Relaxed structures from a DFT study of Al on Ga's site in ZnInGaO4 (R3m)

They can include metastable forms and reference structures, such as a clean host or a free molecule. Learned potentials proposed many of the starting structures, and made any amorphous part.

A periodic cell (AlGa8In9O36Zn9), relaxed in r2SCAN:
63
Lattice="-4.966 -8.6013 0 4.966 -8.6013 0 -1.6553 -4.7785 8.5883" pbc="T T T"
Zn -1.65 -14.338 0.001
Zn -1.653 -8.604 0.005
O 0.015 -15.292 0.558
O -1.645 -12.419 0.56
O 1.651 -12.424 0.626
O -3.313 -9.562 0.552
O 0.001 -9.575 0.56
O 3.313 -9.574 0.562
O -1.668 -6.685 0.56
O 1.657 -6.697 0.555
O -0.009 -3.822 0.559
O -0.001 -17.203 2.509
Ga 0.012 -15.278 2.522
O -1.652 -14.335 2.501
O 1.658 -14.266 2.524
Ga -1.639 -12.421 2.526
Al 1.655 -12.425 2.538
O -3.311 -11.474 2.504
O 0.06 -11.505 2.527
O 3.253 -11.508 2.519
Ga -3.311 -9.56 2.522
Ga 0.005 -9.575 2.526
Ga 3.305 -9.576 2.524
O -1.653 -8.601 2.495
O 1.656 -8.607 2.51
Ga -1.664 -6.678 2.526
Ga 1.657 -6.693 2.524
O 0.001 -5.736 2.51
Ga -0.016 -3.823 2.526
O 1.657 -12.425 4.439
O -1.654 -18.168 4.473
O -3.307 -15.292 4.478
O 0.005 -15.289 4.471
O -4.966 -12.42 4.478
O -1.654 -12.425 4.476
O -3.305 -9.56 4.477
O -0.005 -9.561 4.475
O -1.661 -6.696 4.476
In -0.001 -17.201 5.533
In 1.654 -14.327 5.536
In 0.007 -11.472 5.537
In 3.301 -11.474 5.541
In 1.653 -8.604 5.544
In -0.001 -5.735 5.547
In -1.654 -14.336 5.55
In -3.309 -11.47 5.552
In -1.654 -8.604 5.557
O -1.653 -16.251 6.607
O -3.311 -13.38 6.617
O 0.001 -13.378 6.612
O -4.971 -10.505 6.61
O -1.655 -10.516 6.616
O 1.654 -10.513 6.614
O -3.319 -7.645 6.612
O -0.001 -7.645 6.613
O -1.661 -4.778 6.61
Zn 0.001 -19.089 8.58
Zn -1.638 -16.262 8.577
Zn 1.635 -16.266 8.583
Zn 0.002 -13.391 8.585
Zn -1.656 -10.518 8.587
Zn -0.001 -7.652 8.587
Zn -1.656 -4.783 8.583

A periodic cell (AlGa8In9O36Zn9, charge +2), relaxed in r2SCAN:
63
Lattice="-4.966 -8.6013 0 4.966 -8.6013 0 -1.6553 -4.7785 8.5883" pbc="T T T"
Zn 1.656 -8.614 0.013
Zn 3.27 -5.75 0.002
O -0.027 -15.293 0.549
O 1.626 -6.704 0.548
O -1.688 -12.444 0.551
O -3.286 -9.564 0.551
O -0.017 -9.56 0.556
O 3.353 -9.532 0.576
O -1.639 -6.699 0.573
O 0.061 -3.809 0.583
O 2.372 -12.008 1.219
O 1.6 -14.26 2.428
O 0.037 -11.568 2.412
O 0.016 -17.192 2.508
Ga -0.025 -15.289 2.53
O -1.677 -14.351 2.488
Ga -1.664 -12.449 2.537
O 3.177 -11.56 2.456
O -3.289 -11.471 2.541
Ga -3.297 -9.561 2.518
Ga -0.008 -9.604 2.52
Ga 3.305 -9.485 2.508
O -1.647 -8.602 2.534
O 1.634 -8.617 2.487
Ga -1.679 -6.679 2.531
Ga 1.635 -6.706 2.514
O -0.009 -5.748 2.523
Ga 0.072 -3.871 2.514
Al 1.513 -12.505 2.775
O -1.656 -18.239 4.424
O -5.041 -12.374 4.436
O 0.001 -9.637 4.449
O -3.311 -15.315 4.468
O -0.004 -15.285 4.47
O -1.632 -12.428 4.478
O 1.624 -12.433 4.531
O -3.331 -9.567 4.464
O -1.711 -6.661 4.456
In -0.01 -17.216 5.489
In -1.671 -14.337 5.527
In -3.317 -11.465 5.505
In -1.656 -8.618 5.462
In 1.634 -8.628 5.5
In -0.017 -5.738 5.501
In 1.631 -14.346 5.589
In -0.039 -11.477 5.644
In 3.291 -11.472 5.631
O -1.651 -16.288 6.603
O -3.345 -13.369 6.577
O -0.024 -13.41 6.639
O -4.973 -10.482 6.646
O -1.697 -10.489 6.609
O 1.641 -10.502 6.623
O -3.321 -7.673 6.568
O -0.025 -7.657 6.562
O -1.657 -4.793 6.621
Zn -3.021 -7.499 8.406
Zn -1.931 -16.113 8.492
Zn -3.308 -13.373 8.544
Zn -4.96 -10.792 8.537
Zn 0.013 -7.634 8.523
Zn -6.585 -13.381 8.586
Zn -1.653 -10.498 8.563

A periodic cell (AlGa8In9O36Zn9, charge +1, atomic moments summing to 0.9 μB), relaxed in r2SCAN:
63
Lattice="-4.966 -8.6013 0 4.966 -8.6013 0 -1.6553 -4.7785 8.5883" pbc="T T T"
Zn -1.649 -14.336 0
Zn -1.649 -8.602 -0.001
O 0.023 -15.291 0.549
O -1.635 -12.42 0.549
O -3.304 -9.563 0.539
O 0.008 -9.576 0.549
O 3.321 -9.576 0.549
O 1.662 -6.695 0.544
O -0.006 -3.819 0.549
O 1.664 -12.429 0.619
O -1.662 -6.687 0.55
O 0.004 -17.204 2.482
Ga 0.02 -15.279 2.531
O -1.646 -14.336 2.475
O 1.66 -14.258 2.507
Ga -1.631 -12.42 2.533
O -3.306 -11.476 2.476
O 0.073 -11.51 2.501
O 3.246 -11.511 2.503
Ga -3.304 -9.56 2.529
Ga 0.01 -9.579 2.534
Ga 3.311 -9.578 2.531
O -1.645 -8.601 2.474
O 1.662 -8.608 2.482
Ga -1.666 -6.677 2.534
Ga 1.66 -6.692 2.534
O 0.002 -5.735 2.483
Ga -0.016 -3.82 2.533
Al 1.659 -12.424 2.555
O 1.659 -12.423 4.433
O -1.649 -18.165 4.471
O -3.305 -15.292 4.478
O 0.008 -15.29 4.471
O -4.964 -12.419 4.474
O -1.648 -12.422 4.474
O -3.302 -9.561 4.473
O 0.001 -9.561 4.475
O -1.656 -6.693 4.475
In 0.006 -17.203 5.544
In 1.659 -14.325 5.545
In 0.011 -11.472 5.549
In 3.306 -11.471 5.549
In -1.651 -14.335 5.557
In -3.307 -11.468 5.558
In -1.653 -8.602 5.559
In 1.661 -8.603 5.554
In 0.003 -5.732 5.556
O -1.646 -16.25 6.618
O -3.307 -13.377 6.621
O 0.005 -13.378 6.619
O -4.968 -10.507 6.617
O -1.65 -10.514 6.621
O 1.658 -10.513 6.621
O -3.315 -7.64 6.616
O 0.002 -7.646 6.619
O -1.657 -4.775 6.617
Zn 0.004 -19.092 8.578
Zn -1.631 -16.26 8.582
Zn 1.639 -16.26 8.578
Zn 0.005 -13.385 8.585
Zn -1.655 -10.513 8.585
Zn 0.004 -7.652 8.586
Zn -1.653 -4.78 8.584

A periodic cell (AlGa24In25O100Zn25), relaxed in r2SCAN:
175
Lattice="-8.2766 -4.7785 8.5883 0 9.557 8.5883 -8.2766 4.7785 -8.5883" pbc="T T T"
Ga -9.934 3.821 -6.063
Ga -6.621 3.822 -6.064
O -8.277 4.778 -6.084
Ga -8.277 6.691 -6.063
O -9.935 3.821 -4.113
O -6.62 3.823 -4.113
O -8.277 6.693 -4.112
In -8.278 4.779 -3.053
In -13.244 1.912 -3.044
In -9.935 1.911 -3.043
In -6.621 1.911 -3.044
In -3.31 1.911 -3.044
In -11.59 4.779 -3.044
In -4.965 4.779 -3.044
In -9.934 7.648 -3.044
In -6.622 7.648 -3.043
In -8.277 10.514 -3.044
O -11.589 2.868 -1.976
O -8.278 2.874 -1.979
O -4.967 2.868 -1.979
O -9.929 5.732 -1.98
O -6.627 5.732 -1.979
O -8.278 8.602 -1.977
Zn -11.584 2.87 -0.005
Zn -8.276 2.892 -0.01
Zn -4.969 2.869 -0.009
Zn -9.915 5.724 -0.012
Zn -6.642 5.721 -0.009
Zn -8.277 8.596 -0.007
O -13.243 1.913 0.554
O -9.921 1.917 0.557
O -6.631 1.916 0.555
O -3.313 1.912 0.554
O -11.579 4.788 0.556
O -8.28 4.78 0.615
O -4.974 4.785 0.554
O -9.935 7.634 0.556
O -6.621 7.634 0.556
O -8.278 10.51 0.553
Ga -11.585 -0.953 2.525
Ga -8.277 -0.956 2.525
Ga -4.969 -0.953 2.526
O -13.242 0.002 2.504
O -9.928 0.008 2.504
O -6.625 0.009 2.502
O -3.312 0.001 2.505
Ga -13.238 1.914 2.526
Ga -9.917 1.926 2.524
Ga -6.636 1.926 2.523
Ga -3.316 1.914 2.526
O -14.896 2.867 2.504
O -11.581 2.868 2.5
O -8.276 2.939 2.516
O -4.972 2.87 2.504
O -1.657 2.866 2.505
Ga -14.894 4.779 2.525
Ga -11.567 4.781 2.523
Al -8.277 4.778 2.529
Ga -4.986 4.783 2.522
Ga -1.659 4.779 2.526
O -13.231 5.731 2.503
O -9.871 5.697 2.519
O -6.682 5.696 2.512
O -3.32 5.732 2.502
Ga -13.242 7.645 2.525
Ga -9.925 7.625 2.523
Ga -6.626 7.625 2.523
Ga -3.311 7.645 2.525
O -11.579 8.592 2.502
O -8.276 8.595 2.504
O -4.972 8.593 2.503
Ga -11.586 10.508 2.526
Ga -8.277 10.507 2.526
Ga -4.968 10.509 2.525
O -9.931 11.466 2.504
O -6.623 11.466 2.504
O -8.277 4.78 4.429
O -11.586 -0.955 4.476
O -8.277 -0.957 4.475
O -4.97 -0.955 4.477
O -13.242 1.913 4.478
O -9.931 1.914 4.471
O -6.626 1.915 4.47
O -3.313 1.912 4.478
O -14.897 4.78 4.476
O -11.587 4.78 4.47
O -4.971 4.78 4.47
O -1.658 4.78 4.477
O -13.244 7.646 4.475
O -9.934 7.642 4.471
O -6.622 7.642 4.471
O -3.31 7.646 4.475
O -11.589 10.511 4.476
O -8.278 10.513 4.477
O -4.966 10.511 4.476
In -8.278 -2.867 5.543
In -9.93 0.001 5.544
In -6.626 0.004 5.545
In -11.587 2.87 5.545
In -8.278 2.877 5.531
In -4.968 2.869 5.544
In -13.241 5.736 5.545
In -9.926 5.729 5.531
In -6.629 5.73 5.532
In -3.316 5.735 5.545
In -14.899 8.602 5.543
In -11.588 8.599 5.545
In -8.278 8.601 5.543
In -4.966 8.599 5.544
In -1.656 8.602 5.544
O -9.933 -1.912 6.607
O -6.623 -1.909 6.607
O -11.587 0.957 6.606
O -8.28 0.962 6.605
O -4.968 0.957 6.607
O -13.244 3.824 6.608
O -9.93 3.826 6.602
O -6.626 3.825 6.602
O -3.312 3.824 6.608
O -14.899 6.691 6.608
O -11.585 6.688 6.605
O -8.279 6.688 6.601
O -4.972 6.689 6.605
O -1.657 6.69 6.607
O -13.245 9.557 6.607
O -9.934 9.557 6.607
O -6.623 9.557 6.606
O -3.311 9.557 6.608
Zn -9.933 -1.91 8.576
Zn -6.621 -1.91 8.576
Zn -11.59 0.957 8.576
Zn -8.277 0.958 8.573
Zn -4.964 0.958 8.576
Zn -13.244 3.819 8.577
Zn -9.93 3.825 8.572
Zn -6.624 3.824 8.572
Zn -3.311 3.82 8.577
Zn -14.899 6.689 8.576
Zn -11.587 6.69 8.574
Zn -8.277 6.688 8.572
Zn -4.968 6.689 8.574
Zn -1.656 6.689 8.576
Zn -13.242 9.558 8.576
Zn -9.93 9.56 8.577
Zn -6.624 9.559 8.576
Zn -3.312 9.557 8.576
O -8.277 -2.866 9.142
O -9.934 0.002 9.143
O -6.621 0.003 9.142
O -11.585 2.869 9.142
O -8.277 2.868 9.143
O -4.97 2.869 9.142
O -13.243 5.732 9.142
O -9.932 5.734 9.143
O -6.623 5.734 9.143
O -3.312 5.732 9.143
O -14.899 8.601 9.141
O -11.586 8.603 9.142
O -8.277 8.598 9.142
O -4.969 8.602 9.143
O -1.656 8.601 9.142
O -8.276 0.953 11.092
Ga -8.277 2.865 11.114
O -9.931 3.822 11.092
O -6.621 3.822 11.092
Ga -9.933 5.734 11.114
Ga -6.621 5.734 11.114
O -11.589 6.69 11.092
O -8.277 6.689 11.092
O -4.964 6.69 11.092
O -8.277 2.867 13.064
O -9.933 5.734 13.064
O -6.622 5.735 13.064
O -8.278 4.779 15.195
Zn -8.277 4.779 17.164

A periodic cell (AlGa8In9O36Zn9), relaxed in HSE06:
63
Lattice="-4.966 -8.6013 0 4.966 -8.6013 0 -1.6553 -4.7785 8.5883" pbc="T T T"
Zn -1.657 -8.602 0
O 0.008 -15.291 0.565
O -1.647 -12.42 0.565
O 1.653 -12.426 0.621
O -3.314 -9.559 0.558
O 0 -9.57 0.564
O 3.311 -9.568 0.566
O -1.666 -6.686 0.566
O 1.654 -6.693 0.56
O -0.009 -3.82 0.565
O 0.002 -17.206 2.516
Ga 0.012 -15.282 2.527
O -1.651 -14.338 2.51
O 1.658 -14.274 2.527
Ga -1.638 -12.424 2.529
Al 1.657 -12.427 2.537
O -3.308 -11.474 2.511
O 0.057 -11.504 2.53
O 3.258 -11.505 2.525
Ga -3.308 -9.561 2.526
Ga 0.008 -9.575 2.528
Ga 3.307 -9.575 2.527
O -1.65 -8.604 2.506
O 1.658 -8.607 2.515
Ga -1.664 -6.68 2.529
Ga 1.657 -6.693 2.529
O 0.001 -5.737 2.516
Ga -0.014 -3.823 2.529
O 1.657 -12.426 4.442
O -1.654 -18.166 4.476
O -3.308 -15.294 4.483
O 0.004 -15.292 4.475
O -4.966 -12.423 4.48
O -1.653 -12.425 4.479
O -3.306 -9.561 4.481
O -0.002 -9.562 4.478
O -1.658 -6.695 4.479
In 0.001 -17.204 5.535
In -1.655 -14.337 5.548
In 1.655 -14.33 5.533
In -3.311 -11.469 5.55
In 0.006 -11.474 5.533
In 3.303 -11.474 5.536
In 1.655 -8.604 5.545
In -0.001 -5.736 5.547
In -1.657 -8.603 5.552
O -1.653 -16.25 6.601
O -3.312 -13.379 6.604
O 0.001 -13.379 6.599
O -4.972 -10.509 6.601
O -1.654 -10.515 6.603
O 1.654 -10.515 6.6
O -3.318 -7.644 6.602
O -0.002 -7.646 6.603
O -1.662 -4.777 6.598
Zn -0.002 -19.095 8.579
Zn -1.639 -16.259 8.579
Zn 1.636 -16.259 8.581
Zn -0.001 -13.385 8.58
Zn -1.659 -10.514 8.582
Zn 1.656 -10.514 8.583
Zn -0.002 -7.649 8.585
Zn -1.658 -4.78 8.58

A periodic cell (AlGa8In9O36Zn9, charge +1, net moment 1 μB), relaxed in HSE06:
63
Lattice="-4.966 -8.6013 0 4.966 -8.6013 0 -1.6553 -4.7785 8.5883" pbc="T T T"
Zn -1.654 -14.333 -0.001
Zn -1.602 -2.84 0
O 0.022 -15.276 0.561
O -1.63 -12.419 0.568
O 1.686 -12.413 0.641
O -3.305 -9.56 0.559
O 0 -9.562 0.561
O 3.321 -9.552 0.573
O -1.651 -6.688 0.569
O 1.661 -6.687 0.562
O 0.015 -3.824 0.576
O 3.186 -11.54 2.398
O 0.005 -17.199 2.512
Ga 0.006 -15.285 2.533
O -1.649 -14.34 2.516
O 1.649 -14.284 2.517
Ga -1.643 -12.431 2.534
O -3.301 -11.473 2.518
O 0.046 -11.505 2.516
Ga -3.303 -9.558 2.525
Ga 0 -9.569 2.533
Ga 3.296 -9.514 2.514
O -1.651 -8.604 2.514
O 1.645 -8.599 2.51
Ga -1.664 -6.69 2.535
Ga 1.661 -6.692 2.528
O 0.001 -5.753 2.53
Ga 0.033 -3.862 2.512
Al 1.584 -12.468 2.612
O -1.652 -18.217 4.437
O -5.019 -12.392 4.437
O -3.304 -15.298 4.482
O 0.008 -15.295 4.482
O -1.651 -12.424 4.477
O 1.676 -12.417 4.45
O -3.311 -9.556 4.481
O 0.002 -9.57 4.475
O -1.675 -6.693 4.483
In 0.006 -17.208 5.531
In -1.656 -14.337 5.544
In -3.314 -11.465 5.532
In 1.651 -8.608 5.539
In -0.007 -5.739 5.532
In 1.654 -14.34 5.561
In -0.002 -11.467 5.55
In 3.3 -11.473 5.6
In -1.657 -8.605 5.553
O -1.644 -16.271 6.604
O -3.329 -13.37 6.584
O 0.004 -13.377 6.599
O -4.966 -10.502 6.614
O -1.662 -10.513 6.602
O 1.651 -10.508 6.605
O -3.321 -7.654 6.631
O -0.002 -7.648 6.598
O -1.656 -4.783 6.607
Zn -4.948 -16.243 8.574
Zn -1.671 -16.219 8.577
Zn -6.603 -13.373 8.586
Zn -3.314 -13.377 8.574
Zn -0.005 -13.37 8.579
Zn -4.939 -10.537 8.584
Zn -1.648 -10.52 8.572

A periodic cell (AlGa8In9O36Zn9, charge +2), relaxed in HSE06:
63
Lattice="-4.966 -8.6013 0 4.966 -8.6013 0 -1.6553 -4.7785 8.5883" pbc="T T T"
Zn 1.656 -8.608 0.003
O -1.676 -12.442 0.55
O 1.635 -6.699 0.548
O -0.021 -15.291 0.553
O -3.293 -9.565 0.553
O -0.014 -9.561 0.565
O 3.355 -9.528 0.581
O -1.646 -6.702 0.581
O 0.062 -3.814 0.587
O 2.381 -12.004 1.244
O 1.598 -14.266 2.447
O 0.032 -11.563 2.436
O 3.168 -11.563 2.439
O 0.015 -17.187 2.514
Ga -0.022 -15.286 2.536
O -1.673 -14.347 2.496
Ga -1.659 -12.446 2.537
O -3.286 -11.472 2.539
Ga -3.3 -9.56 2.519
Ga -0.006 -9.597 2.528
Ga 3.304 -9.471 2.506
O -1.65 -8.605 2.537
O 1.635 -8.61 2.492
Ga -1.677 -6.684 2.537
Ga 1.641 -6.703 2.512
O -0.005 -5.753 2.523
Ga 0.079 -3.879 2.515
Al 1.506 -12.51 2.783
O -1.657 -18.229 4.42
O -5.035 -12.383 4.432
O -3.315 -15.311 4.469
O -0.01 -15.291 4.478
O -1.642 -12.432 4.48
O 1.623 -12.436 4.532
O -3.333 -9.567 4.47
O -0.002 -9.623 4.454
O -1.703 -6.668 4.46
In -0.013 -17.215 5.496
In -1.672 -14.339 5.525
In -3.32 -11.471 5.504
In -1.657 -8.618 5.472
In 1.633 -8.624 5.499
In -0.018 -5.74 5.509
In 1.632 -14.347 5.582
In -0.039 -11.476 5.631
In 3.291 -11.474 5.611
O -1.657 -16.285 6.595
O -3.344 -13.372 6.576
O -0.025 -13.408 6.625
O -4.977 -10.492 6.629
O -1.696 -10.498 6.602
O 1.644 -10.502 6.6
O -3.319 -7.667 6.57
O -0.023 -7.656 6.56
O -1.655 -4.789 6.607
Zn -3.02 -7.496 8.415
Zn -1.941 -16.099 8.478
Zn -4.961 -10.817 8.516
Zn 0.017 -7.638 8.528
Zn -6.59 -13.375 8.578
Zn -3.31 -13.377 8.552
Zn -1.656 -10.507 8.565
Zn 1.622 -10.526 8.574

A periodic cell (AlGa8In9O36Zn9, charge +1, net moment 1 μB), relaxed in HSE06:
63
Lattice="-4.966 -8.6013 0 4.966 -8.6013 0 -1.6553 -4.7785 8.5883" pbc="T T T"
O -3.305 -9.56 0.545
O 1.66 -6.693 0.55
O 0.019 -15.29 0.555
O -1.638 -12.419 0.553
O 1.659 -12.426 0.61
O 0.006 -9.572 0.553
O 3.319 -9.572 0.555
O -1.664 -6.684 0.556
O -0.009 -3.817 0.556
O 0.006 -17.205 2.489
Ga 0.015 -15.281 2.538
O -1.647 -14.338 2.484
O 1.663 -14.27 2.509
Ga -1.634 -12.426 2.54
O -3.304 -11.475 2.484
O 0.065 -11.504 2.502
O 3.258 -11.506 2.506
Ga -3.304 -9.56 2.535
Ga 0.013 -9.573 2.54
Ga 3.31 -9.573 2.538
O -1.646 -8.603 2.482
O 1.663 -8.606 2.488
Ga -1.659 -6.679 2.541
Ga 1.661 -6.692 2.54
O 0.005 -5.736 2.491
Ga -0.01 -3.824 2.542
Al 1.66 -12.425 2.562
O 1.66 -12.425 4.447
O -1.649 -18.166 4.475
O -3.302 -15.294 4.482
O 0.01 -15.292 4.475
O -4.96 -12.421 4.48
O -1.647 -12.422 4.477
O -3.3 -9.561 4.476
O 0.003 -9.564 4.476
O -1.654 -6.696 4.479
In 0.008 -17.205 5.536
In 1.66 -14.331 5.542
In 0.009 -11.471 5.547
In 3.31 -11.473 5.545
In -1.648 -14.335 5.552
In -3.304 -11.467 5.554
In -1.651 -8.605 5.555
In 1.658 -8.606 5.551
In 0.004 -5.736 5.554
O -1.645 -16.251 6.606
O -3.306 -13.378 6.607
O 0.007 -13.38 6.605
O -4.966 -10.504 6.607
O -1.652 -10.512 6.61
O 1.66 -10.515 6.607
O -3.316 -7.646 6.608
O 0.003 -7.648 6.607
O -1.657 -4.776 6.604
Zn -0.001 -19.096 8.573
Zn -1.643 -16.252 8.574
Zn 1.641 -16.253 8.573
Zn -3.309 -13.377 8.581
Zn 0.002 -13.38 8.578
Zn -1.656 -10.511 8.581
Zn 1.657 -10.512 8.581
Zn -0.001 -7.647 8.581
Zn -1.655 -4.777 8.578

A periodic cell (AlGa8In9O36Zn9, charge +2), relaxed in DD-RSH-CAM:
63
Lattice="-4.966 -8.6013 0 4.966 -8.6013 0 -1.6553 -4.7785 8.5883" pbc="T T T"
Zn 1.651 -8.605 0.003
O -0.018 -15.292 0.56
O -1.673 -12.436 0.559
O -3.299 -9.564 0.56
O -0.019 -9.564 0.576
O 3.349 -9.53 0.592
O -1.654 -6.701 0.589
O 1.638 -6.697 0.558
O 0.054 -3.813 0.597
O 2.395 -11.998 1.287
O 3.169 -11.559 2.443
O 0.014 -17.184 2.51
Ga -0.019 -15.284 2.539
O -1.671 -14.347 2.498
O 1.594 -14.263 2.467
Ga -1.654 -12.446 2.541
O 0.034 -11.566 2.458
O -3.283 -11.474 2.531
Ga -3.301 -9.559 2.521
Ga -0.007 -9.597 2.532
Ga 3.303 -9.466 2.511
O -1.652 -8.606 2.527
O 1.634 -8.608 2.49
Ga -1.679 -6.683 2.541
Ga 1.641 -6.702 2.517
O -0.006 -5.756 2.509
Ga 0.081 -3.882 2.518
Al 1.507 -12.51 2.793
O -1.655 -18.226 4.42
O -5.028 -12.388 4.428
O -3.316 -15.309 4.471
O -0.006 -15.293 4.48
O -1.643 -12.431 4.483
O 1.626 -12.437 4.533
O -3.329 -9.565 4.47
O -0.004 -9.618 4.455
O -1.7 -6.672 4.461
In -0.01 -17.215 5.485
In -1.669 -14.338 5.515
In -3.318 -11.471 5.496
In -1.657 -8.616 5.475
In 1.634 -8.626 5.493
In -0.019 -5.739 5.513
In 1.634 -14.349 5.578
In -0.035 -11.476 5.624
In 3.292 -11.475 5.595
O -1.658 -16.283 6.575
O -3.34 -13.372 6.565
O -0.023 -13.406 6.612
O -4.978 -10.497 6.603
O -1.693 -10.5 6.588
O 1.647 -10.505 6.587
O -3.32 -7.666 6.562
O -0.02 -7.657 6.553
O -1.658 -4.786 6.595
Zn -3.034 -7.501 8.427
Zn -1.949 -16.091 8.463
Zn -4.963 -10.833 8.495
Zn 0.011 -7.643 8.539
Zn -6.6 -13.376 8.581
Zn -3.313 -13.378 8.56
Zn -1.656 -10.51 8.568
Zn 1.626 -10.523 8.574

A periodic cell (AlGa8In9O36Zn9, charge +1, net moment 1 μB), relaxed in DD-RSH-CAM:
63
Lattice="-4.966 -8.6013 0 4.966 -8.6013 0 -1.6553 -4.7785 8.5883" pbc="T T T"
Zn -4.957 -8.605 0.01
O -0.012 -15.299 0.59
O -1.662 -12.424 0.56
O 1.624 -12.408 0.641
O -3.305 -9.56 0.569
O -0.003 -9.549 0.561
O 3.312 -9.54 0.591
O -1.674 -6.669 0.578
O 1.646 -6.683 0.569
O -0.027 -3.817 0.577
O 0.145 -11.551 2.391
O 0.01 -17.206 2.524
Ga 0.015 -15.283 2.546
O -1.648 -14.343 2.509
O 1.673 -14.261 2.509
Ga -1.627 -12.441 2.514
O -3.295 -11.482 2.497
O 3.256 -11.519 2.505
Ga -3.298 -9.563 2.532
Ga 0.029 -9.571 2.514
Ga 3.312 -9.571 2.546
O -1.635 -8.606 2.498
O 1.667 -8.602 2.51
Ga -1.652 -6.685 2.544
Ga 1.658 -6.69 2.532
O 0.004 -5.735 2.519
Ga -0.002 -3.827 2.544
Al 1.707 -12.453 2.672
O -1.609 -12.403 4.443
O 0.006 -9.607 4.443
O -1.646 -18.179 4.482
O -3.302 -15.295 4.48
O 0.023 -15.288 4.482
O -4.963 -12.413 4.483
O 1.665 -12.428 4.48
O -3.299 -9.563 4.481
O -1.662 -6.697 4.484
In 0.012 -17.208 5.522
In -1.648 -14.321 5.515
In -3.294 -11.469 5.53
In -1.645 -8.613 5.53
In 1.647 -8.612 5.515
In 0.005 -5.736 5.539
In 1.667 -14.341 5.563
In 0.006 -11.471 5.573
In 3.323 -11.474 5.565
O -1.654 -16.246 6.566
O -3.3 -13.373 6.581
O 0.003 -13.386 6.59
O -4.959 -10.503 6.61
O -1.654 -10.512 6.589
O 1.664 -10.509 6.59
O -3.314 -7.653 6.612
O 0.001 -7.655 6.581
O -1.646 -4.782 6.605
Zn -1.815 -16.153 8.496
Zn -3.322 -13.362 8.581
Zn 0.001 -13.363 8.583
Zn -5.001 -10.628 8.565
Zn -1.661 -10.51 8.581
Zn 1.643 -10.52 8.584
Zn -3.224 -7.553 8.566
Zn -0.019 -7.644 8.58

A periodic cell (AlGa8In9O36Zn9), relaxed in DD-RSH-CAM:
63
Lattice="-4.966 -8.6013 0 4.966 -8.6013 0 -1.6553 -4.7785 8.5883" pbc="T T T"
Zn -1.657 -8.602 0.002
O 0.007 -15.291 0.577
O -1.648 -12.42 0.575
O 1.653 -12.426 0.631
O -3.314 -9.559 0.567
O 0.001 -9.569 0.575
O 3.311 -9.566 0.577
O -1.664 -6.687 0.576
O 1.654 -6.693 0.57
O -0.008 -3.82 0.575
O 0.002 -17.206 2.518
Ga 0.012 -15.281 2.529
O -1.651 -14.339 2.51
O 1.658 -14.273 2.53
Ga -1.637 -12.426 2.531
Al 1.657 -12.427 2.538
O -3.307 -11.475 2.511
O 0.058 -11.504 2.534
O 3.258 -11.506 2.527
Ga -3.308 -9.56 2.527
Ga 0.01 -9.575 2.53
Ga 3.306 -9.575 2.528
O -1.649 -8.604 2.505
O 1.658 -8.605 2.517
Ga -1.663 -6.68 2.531
Ga 1.657 -6.693 2.53
O 0.002 -5.737 2.516
Ga -0.014 -3.824 2.53
O 1.658 -12.426 4.44
O -1.654 -18.165 4.472
O -3.309 -15.294 4.481
O 0.002 -15.294 4.474
O -4.965 -12.424 4.477
O -1.656 -12.424 4.477
O -3.306 -9.562 4.476
O -0.003 -9.561 4.477
O -1.656 -6.695 4.476
In 0.003 -17.209 5.532
In -1.656 -14.336 5.545
In 1.656 -14.333 5.529
In -3.314 -11.466 5.548
In 0.005 -11.475 5.53
In 3.308 -11.471 5.532
In -1.662 -8.602 5.548
In 1.658 -8.604 5.542
In -0.002 -5.734 5.545
O -1.65 -16.25 6.591
O -3.312 -13.378 6.592
O 0.002 -13.38 6.585
O -4.972 -10.508 6.594
O -1.655 -10.513 6.59
O 1.653 -10.516 6.586
O -3.321 -7.644 6.594
O -0.002 -7.648 6.589
O -1.664 -4.775 6.585
Zn -0.001 -19.097 8.586
Zn -1.64 -16.258 8.584
Zn 1.637 -16.258 8.587
Zn 0 -13.384 8.582
Zn -1.658 -10.514 8.584
Zn 1.656 -10.514 8.585
Zn -0.001 -7.648 8.586
Zn -1.657 -4.78 8.583

A periodic cell (AlGa8In9O36Zn9, charge +1, net moment 1 μB), relaxed in DD-RSH-CAM:
63
Lattice="-4.966 -8.6013 0 4.966 -8.6013 0 -1.6553 -4.7785 8.5883" pbc="T T T"
Zn -4.957 -8.599 0
Zn -3.299 -5.724 0.009
O 0.008 -15.283 0.566
O -1.643 -12.423 0.57
O -3.313 -9.562 0.574
O 0.002 -9.57 0.575
O 3.317 -9.595 0.621
O -1.661 -6.684 0.586
O 1.656 -6.69 0.565
O -0.028 -3.802 0.626
O 1.712 -12.393 0.688
O 0.015 -17.181 2.511
Ga 0.004 -15.275 2.529
O -1.654 -14.339 2.509
O 1.639 -14.292 2.522
Ga -1.636 -12.433 2.535
O -3.28 -11.475 2.516
O 0.033 -11.511 2.519
O 3.196 -11.538 2.535
Ga -3.299 -9.557 2.529
Ga -0.001 -9.573 2.53
Ga 3.305 -9.449 2.533
O -1.65 -8.605 2.515
O 1.643 -8.585 2.508
Ga -1.663 -6.689 2.534
Ga 1.662 -6.691 2.531
O 0.015 -5.758 2.52
Ga 0.096 -3.887 2.539
Al 1.56 -12.482 2.567
O -1.651 -18.213 4.432
O -5.007 -12.395 4.442
O 1.682 -12.412 4.413
O -3.305 -15.298 4.489
O -0.002 -15.293 4.477
O -1.652 -12.428 4.486
O -3.315 -9.565 4.473
O 0.008 -9.57 4.469
O -1.658 -6.685 4.47
In 0.002 -17.207 5.518
In -1.655 -14.34 5.544
In 1.655 -14.332 5.515
In -3.308 -11.463 5.542
In -0.001 -11.47 5.535
In -1.652 -8.607 5.52
In 1.65 -8.605 5.542
In -0.004 -5.742 5.54
In 3.306 -11.472 5.602
O -1.645 -16.273 6.588
O -3.329 -13.37 6.581
O 0.016 -13.378 6.584
O -4.966 -10.497 6.6
O -1.657 -10.503 6.593
O 1.651 -10.514 6.581
O -0.012 -7.653 6.591
O -3.311 -7.645 6.573
O -1.665 -4.783 6.59
Zn -3.308 -7.647 8.519
Zn -4.958 -16.245 8.58
Zn -1.644 -16.249 8.587
Zn -3.314 -13.379 8.585
Zn -0.004 -13.38 8.579
Zn -1.658 -10.517 8.579
Zn 1.654 -10.51 8.581
